Cubic YAuAgAl from first principles

This crystal was built from YAuAgIn (F-43m) by replacing In by Al.

How was it computed?
The geometry is from r2SCAN (our DFT code, 500 eV cutoff) under symmetry constraints. Values from the hybrid HSE06 (our DFT code) follow a separate relaxation.

Computing times, on virtual CPUs of a shared AMD EPYC server
Method | k-points | One run
r2SCAN (our DFT code) | 10×10×10 | 27 s on 1 CPU
r2SCAN-L (VASP) | 10×10×10 | not given
revTPSS (VASP) | 10×10×10 | not given
HSE06 (our DFT code) | 8×8×8 | 41 s on 4 CPUs
One run is the wall time to compute the 4-atom cell from scratch, at fixed geometry with those k-points, plus any analysis of its bands, orbitals and charges, which differs between methods.

The plasma energy is the unscreened one, from the bands' slopes on the Fermi surface, which was sampled on a fine grid of its own, and not on the k-mesh. It is not the plasmon's energy, which is shifted by transitions between bands. Among metals that have been measured, Drude fits to optical data mostly come within 10% of such values for simple and noble metals. They are up to about 40% lower for transition metals and their compounds, and lower still for strongly correlated ones. Spin-orbit coupling can matter with Au: in tests on metals with 5d elements, it lowered the plasma energy by 5% typically and 17% at most. The product ρλ of resistivity and mean free path follows from the Fermi surface alone, which was sampled on a fine grid of its own, and not on the k-mesh. It assumes one mean free path λ for all electrons, and gives neither ρ nor λ by itself. The smaller it is, the less resistivity a thin film's or wire's surfaces add. As a guide to real films it is rough: among metals that have been measured, fits to resistivity against thickness match it for some, and are larger for most, at times tenfold. Spin-orbit coupling can matter with Au: in tests on W and Pt, it raised ρλ by 10 to 25%. HSE06 tends to make a metal's bands too wide and its moments too large, so a GGA is often nearer to measurement.

Where are the atoms?
data_YAuAgAl
_symmetry_space_group_name_H-M 'F-43m'
_symmetry_Int_Tables_number 216
_cell_length_a 6.786
_cell_length_b 6.786
_cell_length_c 6.786
_cell_angle_alpha 90
_cell_angle_beta 90
_cell_angle_gamma 90
loop_
_atom_site_label
_atom_site_fract_x
_atom_site_fract_y
_atom_site_fract_z
Y1 0 0 0
Ag1 0.25 0.25 0.25
Al1 0 0 0.5
Au1 0.25 0.25 0.75

What is known of its stability?
At 0 K, PBEsol in our DFT code finds an imaginary vibration in a supercell of 108 atoms, which may only come from too few k-points, though local-orbital WC in the program SIESTA finds no imaginary vibration at the zone centre.

What does the calculation predict?
Property | Method and value
Formation energy (eV/atom) | r2SCAN gives −0.567, HSE06 gives −0.574
Volume per atom (Å³) | r2SCAN gives 19.53, HSE06 gives 19.66
Drude plasma energy (mean over directions), in eV | r2SCAN gives 5.14
Resistivity times mean free path, ρλ (mean over directions), in 10⁻¹⁶ Ω m² | r2SCAN gives 14.6

It has no band gap in r2SCAN, and the states at the Fermi level are mainly Y d and Al p. It has none in HSE06 either.